Relaxed structures: In3Al2P3Sb2

Films of In3Al2P3Sb2 with (11-20) faces were cut to different thicknesses. Each has the bulk's composition, and bare surfaces. Indices refer to the conventional cell of the ordered crystal (R3m). The in-plane lattice was held at the bulk's, and all atoms relaxed.

In3Al2P3Sb2 (R3m), relaxed in PBEsol (VASP):
{"group": "R3m", "cell": {"a": 4.224, "c": 51.998}, "sites": [["Al", "3a", 0, 0, 0.4014], ["Al", "3a", 0, 0, 0.6011], ["In", "3a", 0, 0, 0.0071], ["In", "3a", 0, 0, 0.1936], ["In", "3a", 0, 0, 0.796], ["P", "3a", 0, 0, 0.1451], ["P", "3a", 0, 0, 0.356], ["P", "3a", 0, 0, 0.7467], ["Sb", "3a", 0, 0, 0.5502], ["Sb", "3a", 0, 0, 0.9529]]}

The (11-20) surface of In3Al2P3Sb2 (R3m), 4.2 Å film, relaxed in r2SCAN (VASP):
20
Lattice="17.5688 0.0003 0 -1.023 7.2707 0 0 0 15.1122" pbc="T T F"
Sb 11.583 0.104 5.891
Sb 14.568 3.233 6.09
P 7.39 4.326 6.344
P 0.32 6.262 6.397
P 4.183 1.59 6.686
Al 13.785 0.913 7.162
In -0.548 4.052 7.225
In 9.632 5.079 7.248
Al 2.392 6.756 7.311
In 6.505 2.222 7.4
In 5.993 5.858 7.712
Al 2.904 3.121 7.801
In -0.037 0.416 7.887
In 10.143 1.444 7.865
Al 13.273 4.549 7.95
P 3.671 5.225 8.426
P 0.832 2.627 8.715
P 7.901 0.69 8.768
Sb 14.056 6.868 9.022
Sb 11.072 3.739 9.221

The (11-20) surface of In3Al2P3Sb2 (R3m), 4.2 Å film, relaxed in PBEsol (VASP):
20
Lattice="17.5036 -0.0003 0 -1.0194 7.2456 0 0 0 15.1122" pbc="T T F"
Sb 11.558 0.079 5.903
Sb 14.535 3.196 6.069
P 7.355 4.33 6.338
P 0.315 6.237 6.375
P 4.165 1.594 6.633
Al 13.729 0.917 7.211
In -0.548 4.038 7.238
In 9.588 5.056 7.275
Al 2.382 6.741 7.321
In 6.47 2.228 7.393
In 5.961 5.851 7.719
In 10.097 1.433 7.837
Al 2.891 3.118 7.792
In -0.038 0.415 7.874
Al 13.219 4.539 7.901
P 3.655 5.217 8.479
P 0.825 2.614 8.738
P 7.865 0.707 8.774
Sb 14.025 6.819 9.043
Sb 11.048 3.701 9.21

The (11-20) surface of In3Al2P3Sb2 (R3m), 6.3 Å film, relaxed in r2SCAN (VASP):
30
Lattice="17.5688 0.0003 0 -1.023 7.2707 0 0 0 17.2244" pbc="T T F"
Sb 11.316 0.462 5.957
Sb 14.527 3.357 6.126
P 7.016 4.656 6.326
P 0.326 6.273 6.353
P 4.014 1.698 6.576
In 9.457 5.171 6.698
Al 13.804 0.899 6.794
In 6.438 2.28 6.933
In -0.368 3.898 6.861
Al 2.477 6.728 7.077
P 7.795 0.869 8.612
In 10.38 1.12 8.612
P 0.882 2.494 8.612
Al 3.249 2.745 8.612
Sb 11.031 3.847 8.612
Al 13.716 4.105 8.612
P 3.599 5.263 8.612
In 6.188 5.611 8.612
Sb 14.138 6.767 8.612
In -0.591 7.217 8.612
Al 2.477 6.728 10.147
In 6.438 2.28 10.292
Al 13.804 0.899 10.43
In -0.368 3.898 10.364
In 9.457 5.171 10.526
P 4.014 1.698 10.649
P 7.016 4.656 10.899
P 0.326 6.273 10.872
Sb 14.527 3.357 11.098
Sb 11.316 0.462 11.267

The (11-20) surface of In3Al2P3Sb2 (R3m), 6.3 Å film, relaxed in PBEsol (VASP):
30
Lattice="17.5036 -0.0003 0 -1.0194 7.2456 0 0 0 17.2244" pbc="T T F"
Sb 11.268 0.468 5.971
Sb 14.477 3.341 6.118
P 6.985 4.654 6.325
P 0.31 6.264 6.34
P 3.99 1.707 6.555
In 9.421 5.158 6.729
Al 13.752 0.893 6.832
In -0.371 3.896 6.88
In 6.406 2.286 6.953
Al 2.464 6.712 7.094
P 7.761 0.863 8.612
In 10.339 1.095 8.612
P 0.88 2.483 8.612
Al 3.251 2.728 8.612
Sb 11.002 3.816 8.612
Al 13.69 4.042 8.612
P 3.591 5.233 8.612
In 6.169 5.586 8.612
Sb 14.108 6.707 8.612
In -0.569 7.183 8.612
Al 2.464 6.712 10.13
In 6.406 2.286 10.272
In -0.371 3.896 10.344
Al 13.752 0.893 10.392
In 9.421 5.158 10.496
P 3.99 1.707 10.669
P 6.985 4.654 10.899
P 0.31 6.264 10.884
Sb 14.477 3.341 11.106
Sb 11.268 0.468 11.253

The (11-20) surface of In3Al2P3Sb2 (R3m), 8.4 Å film, relaxed in r2SCAN (VASP):
40
Lattice="17.5688 0.0003 0 -1.023 7.2707 0 0 0 19.3366" pbc="T T F"
Sb 11.326 0.437 5.758
Sb 14.565 3.365 6.036
P 6.993 4.642 6.314
P 0.355 6.269 6.381
P 3.995 1.698 6.706
In 9.415 5.24 6.74
Al 13.734 0.969 6.806
In -0.41 3.947 7.02
In 6.392 2.326 7.115
Al 2.444 6.745 7.26
In 10.293 1.215 8.306
Al 13.611 4.223 8.393
In 0.323 0.033 8.469
In 6.168 5.662 8.514
Al 3.197 2.811 8.634
Sb 10.967 3.899 8.621
Sb 14.06 6.851 8.623
P 7.76 0.901 8.681
P 0.834 2.547 8.721
P 3.595 5.292 8.715
P 4.107 1.657 10.622
P 0.322 6.183 10.615
Sb 11.478 0.263 10.715
Sb 14.572 3.216 10.713
P 7.249 4.537 10.656
Al 2.686 6.447 10.702
In 6.679 2.027 10.822
Al 14.122 0.588 10.944
In -0.189 3.669 10.868
In 9.781 4.851 11.031
Al 2.956 3.11 12.077
In 5.88 5.962 12.221
In 0.101 0.312 12.317
Al 13.222 4.604 12.53
In 9.926 1.604 12.597
P 3.484 5.333 12.631
P 7.505 1.007 13.023
P 0.866 2.633 12.956
Sb 14.053 7.001 13.301
Sb 10.815 4.073 13.579

The (11-20) surface of In3Al2P3Sb2 (R3m), 8.4 Å film, relaxed in PBEsol (VASP):
40
Lattice="17.5036 -0.0003 0 -1.0194 7.2456 0 0 0 19.3366" pbc="T T F"
Sb 11.279 0.434 5.763
Sb 14.52 3.347 6.021
P 6.961 4.631 6.318
P 0.343 6.258 6.378
P 3.976 1.698 6.683
In 9.371 5.232 6.781
Al 13.668 0.975 6.853
In 6.363 2.325 7.148
In -0.418 3.947 7.051
Al 2.427 6.729 7.299
In 10.255 1.209 8.297
Al 13.572 4.187 8.377
In 0.323 0.035 8.474
In 6.152 5.64 8.52
Al 3.198 2.794 8.633
Sb 10.93 3.883 8.642
Sb 14.014 6.812 8.643
P 7.736 0.895 8.692
P 0.832 2.539 8.731
P 3.594 5.261 8.731
P 4.104 1.638 10.605
P 7.227 4.518 10.644
P 0.323 6.162 10.606
Sb 11.44 0.26 10.695
Sb 14.524 3.189 10.693
Al 2.689 6.417 10.704
In 6.661 2.018 10.817
In -0.187 3.658 10.863
Al 14.082 0.564 10.959
In 9.745 4.832 11.039
Al 2.937 3.106 12.037
In 5.853 5.948 12.189
In 0.092 0.324 12.286
Al 13.158 4.597 12.483
In 9.881 1.609 12.556
P 3.466 5.321 12.654
P 7.47 1.008 13.019
P 0.852 2.635 12.958
Sb 14.01 6.97 13.316
Sb 10.769 4.057 13.574
